Ti2HgCl4 (C2/m)

The starting structure is a calculated one from the Alexandria database (agm006034781).

The geometry is from r2SCAN+D3(BJ) (our DFT code, 500 eV cutoff) under symmetry constraints. Values from rVV10 (our DFT code), the machine-learned potential MACE-MPA-0+D3(BJ) and BEEF-vdW (VASP) follow a separate relaxation.

Computing times, on virtual CPUs of a shared AMD EPYC server
Method | k-points | One run
r2SCAN+D3(BJ) (our DFT code) | 8×4×3 | 51 s on 1 CPU
r2SCAN+D3(BJ) (VASP) | 8×4×3 | not given
rVV10 (our DFT code) | 8×4×3 | 30 s on 1 CPU
BEEF-vdW (VASP) | 8×4×3 | not given
r2SCAN+rVV10 (VASP) | 8×4×3 | not given
HSE06+D3 (VASP) | 4×2×2 | not given
HSEsol (VASP) | 4×2×2 | not given
MACE-MPA-0+D3(BJ) | n/a | under 1 s on 1 CPU
One run is the wall time to compute the 7-atom cell from scratch, at fixed geometry with those k-points, plus any analysis of its bands, orbitals and charges, which differs between methods. Semilocal runs correct the energies, forces and stresses of HSE06+D3 (VASP) for a coarse k-mesh, and a single run's time leaves them out.

BEEF-vdW is a GGA with nonlocal correlation for dispersion forces, fitted with surface chemistry in mind.

Formation energy (eV/atom): r2SCAN+D3(BJ) gives −1.514, rVV10 gives −1.416, MACE-MPA-0+D3(BJ) gives −1.404, BEEF-vdW gives −1.353
Bulk modulus (GPa): rVV10 gives 21, MACE-MPA-0+D3(BJ) gives 15, BEEF-vdW gives 14
Shear modulus (GPa): rVV10 gives 12, MACE-MPA-0+D3(BJ) gives 10, BEEF-vdW gives 9

At 0 K, rVV10 finds no imaginary vibration at the zone centre, though MACE-MPA-0+D3(BJ) finds a vibration that is very soft or unstable.

data_Ti2HgCl4
_symmetry_space_group_name_H-M 'C2/m'
_symmetry_Int_Tables_number 12
_cell_length_a 18.172
_cell_length_b 3.222
_cell_length_c 5.829
_cell_angle_alpha 90
_cell_angle_beta 92.56
_cell_angle_gamma 90
loop_
_atom_site_label
_atom_site_fract_x
_atom_site_fract_y
_atom_site_fract_z
Cl1 0.1524 0 0.5713
Cl2 0.6764 0 0.0735
Ti1 0.2519 0 0.3059
Hg1 0 0 0